BaSrSi4 (P6/mmm)

BaSrSi4 was built from BaSi2 (P6/mmm) by making a 2 + 2 superlattice of Ba and Ca (0001) planes, then replacing Ca by Sr.

The geometry is from r2SCAN (VASP, 520 eV cutoff) under symmetry constraints. Single-point runs followed with the hybrid HSE06 (VASP). Values from PBEsol (VASP) and the machine-learned potential PET-OMat-S follow a separate relaxation.

Computing times, on virtual CPUs of a shared AMD EPYC server
Method | k-points | One run
r2SCAN (VASP) | 9×9×2 | not given
r2SCAN (GPAW) | 9×9×2 | 3.2 min on 8 CPUs
PBEsol (VASP) | 9×9×2 | not given
OFR2 (VASP) | 9×9×2 | not given
HSE06 (VASP) | 8×8×2 | not given
HSEsol (VASP) | 8×8×2 | not given
PET-OMat-S | n/a | under 1 s on 1 CPU
One run is the wall time to compute the 12-atom cell from scratch, at fixed geometry with those k-points, plus any analysis of its bands, orbitals and charges, which differs between methods. HSE06 (VASP) takes its exact exchange from every second k-point along each axis. HSEsol (VASP) takes its exact exchange from every second k-point along each axis.

HSE06 tends to make a metal's bands too wide and its moments too large, so a GGA is often nearer to measurement. The density of states is a broadened average over interpolated bands, and can be 20% or more from the value at the Fermi level itself.

data_BaSrSi4
_symmetry_space_group_name_H-M 'P6/mmm'
_symmetry_Int_Tables_number 191
_cell_length_a 4.103
_cell_length_b 4.103
_cell_length_c 19.617
_cell_angle_alpha 90
_cell_angle_beta 90
_cell_angle_gamma 120
loop_
_atom_site_label
_atom_site_fract_x
_atom_site_fract_y
_atom_site_fract_z
Si1 0.3333 0.6667 0
Si2 0.3333 0.6667 0.2391
Si3 0.3333 0.6667 0.5
Sr1 0 0 0.119
Ba1 0 0 0.3688

Property | Method and value
Formation energy (eV/atom) | r2SCAN gives −0.374, PBEsol gives −0.401, PET-OMat-S gives −0.329
Volume per atom (Å³) | r2SCAN gives 23.83, PBEsol gives 23.08, PET-OMat-S gives 24.23
Bulk modulus (GPa) | PET-OMat-S gives 52
Density of states within 0.4 eV of E_F (states/eV per atom) | r2SCAN gives 0.49, HSE06 gives 0.42, PBEsol gives 0.50

It has no band gap in r2SCAN, and the states at the Fermi level are mainly Si p and Si s. It has none in HSE06 or HSEsol either.

At 0 K, PET-OMat-S finds it unstable, with imaginary vibration at the zone centre (down to 84i cm⁻¹).